Relaxed structures: Ge7Si6C3

The amount of As in Ge7Si6C3 was varied, by putting it in place of one Ge atom (site 1 of 7) in cells of 48 and 16 atoms. In each cell the atoms and the lattice relaxed.

Ge7Si6C3 (R3m), relaxed in LDA (CP2K):
{"group": "R3m", "cell": {"a": 3.581, "c": 72.127}, "sites": [["C", "3a", 0, 0, 0.191], ["C", "3a", 0, 0, 0.5597], ["C", "3a", 0, 0, 0.6862], ["Ge", "3a", 0, 0, 0.0926], ["Ge", "3a", 0, 0, 0.2182], ["Ge", "3a", 0, 0, 0.4399], ["Ge", "3a", 0, 0, 0.5868], ["Ge", "3a", 0, 0, 0.7138], ["Ge", "3a", 0, 0, 0.9342], ["Ge", "3a", 0, 0, 0.9672], ["Si", "3a", 0, 0, 0.0602], ["Si", "3a", 0, 0, 0.3135], ["Si", "3a", 0, 0, 0.3456], ["Si", "3a", 0, 0, 0.4725], ["Si", "3a", 0, 0, 0.8181], ["Si", "3a", 0, 0, 0.8503]]}

As substituting for Ge (site 1 of 7) in Ge7Si6C3 (R3m), 4.76% As, relaxed in PBEsol (our DFT code):
48
Lattice="0 6.2671 0.0065 -5.4297 3.1335 0.0032 0 -2.0638 24.3902" pbc="T T T"
Si -1.815 1.044 1.393
Si -3.614 4.178 1.396
Si 0 4.167 1.392
As 0 -0.005 2.383
Ge -1.809 3.13 2.404
Ge -3.621 6.264 2.407
Ge -1.81 3.157 4.823
Ge -3.62 6.29 4.827
Ge 0 0.025 4.877
Ge -3.605 2.103 5.885
Ge 0 2.132 5.886
Ge -1.825 5.237 5.888
C -3.618 2.102 7.863
C 0 2.107 7.863
C -1.812 5.235 7.866
Ge -1.808 1.057 8.451
Ge -3.622 4.191 8.454
Ge 0 4.195 8.454
C -1.808 1.056 10.441
C -3.622 4.19 10.444
C 0 4.193 10.444
Si 0 0.013 10.963
Si -1.809 3.147 10.963
Si -3.621 6.281 10.966
Si 0 0.009 13.307
Si -1.809 3.144 13.307
Si -3.621 6.277 13.31
Si -3.618 2.099 14.197
Si 0 2.098 14.197
Si -1.812 5.232 14.2
Ge -3.617 2.107 16.571
Ge 0 2.104 16.571
Ge -1.813 5.241 16.575
Ge -1.81 1.061 17.63
Ge -3.62 4.195 17.634
Ge 0 4.195 17.623
Si -1.81 1.058 19.986
Si -3.62 4.192 19.989
Si 0 4.191 19.976
Ge 0 0.01 20.944
Ge -1.807 3.148 20.948
Ge -3.622 6.282 20.951
C 0 0.001 22.962
C -1.797 3.157 22.967
C -3.633 6.29 22.97
Si -3.652 2.089 23.44
Si 0 2.142 23.438
Si -1.778 5.223 23.443

As substituting for Ge (site 1 of 7) in Ge7Si6C3 (R3m), 4.76% As, relaxed in LDA (CP2K):
48
Lattice="0 6.199 0.0063 -5.369 3.0995 0.0031 0 -2.042 24.073" pbc="T T T"
Si -1.8 1.037 1.399
Si -3.569 4.137 1.402
Si 0 4.117 1.398
As 0 -0.004 2.383
Ge -1.789 3.097 2.393
Ge -3.58 6.197 2.396
Ge 0 0.026 4.84
Ge -1.79 3.124 4.777
Ge -3.579 6.223 4.78
Ge -3.562 2.08 5.776
Ge 0 2.112 5.777
Ge -1.807 5.179 5.779
C -3.579 2.083 7.733
C 0 2.086 7.734
C -1.791 5.182 7.736
Ge -1.788 1.049 8.326
Ge -3.581 4.148 8.329
Ge 0 4.151 8.329
C -1.788 1.048 10.286
C -3.581 4.148 10.289
C 0 4.15 10.289
Si 0 0.015 10.82
Si -1.789 3.115 10.821
Si -3.58 6.215 10.824
Si 0 0.01 13.142
Si -1.789 3.11 13.143
Si -3.58 6.21 13.146
Si -3.578 2.076 14.027
Si 0 2.075 14.026
Si -1.791 5.176 14.03
Ge -3.577 2.08 16.377
Ge 0 2.078 16.376
Ge -1.792 5.18 16.38
Ge -1.79 1.045 17.388
Ge -3.58 4.145 17.391
Ge 0 4.145 17.383
Si -1.79 1.043 19.721
Si -3.579 4.143 19.724
Si 0 4.142 19.715
Ge 0 0.007 20.657
Ge -1.788 3.11 20.662
Ge -3.581 6.209 20.665
C 0 -0.002 22.657
C -1.777 3.119 22.662
C -3.592 6.219 22.665
Si -3.607 2.066 23.152
Si 0 2.112 23.15
Si -1.762 5.165 23.155

As substituting for Ge (site 1 of 7) in Ge7Si6C3 (R3m), 14.3% As, relaxed in PBEsol (our DFT code):
16
Lattice="-1.7369 3.0075 -0.0077 1.7361 3.0071 0 1.6839 -0.9722 -26.9917" pbc="T T T"
Si 1.652 3.055 -26.239
As -0.087 2.055 -25.074
Ge -0.001 2.005 -21.206
Ge 1.731 1.005 -19.655
C 1.727 1.008 -17.664
Ge 1.725 3.013 -17.065
C 1.721 3.016 -15.054
Si -0.017 2.014 -14.516
Si -0.021 2.017 -12.166
Si -0.024 4.023 -11.162
Ge -0.023 4.023 -8.798
Ge 1.711 3.022 -7.571
Si 1.719 3.017 -5.238
Ge -0.02 2.016 -4.134
C -0.025 2.019 -2.122
Si -0.027 4.025 -1.586
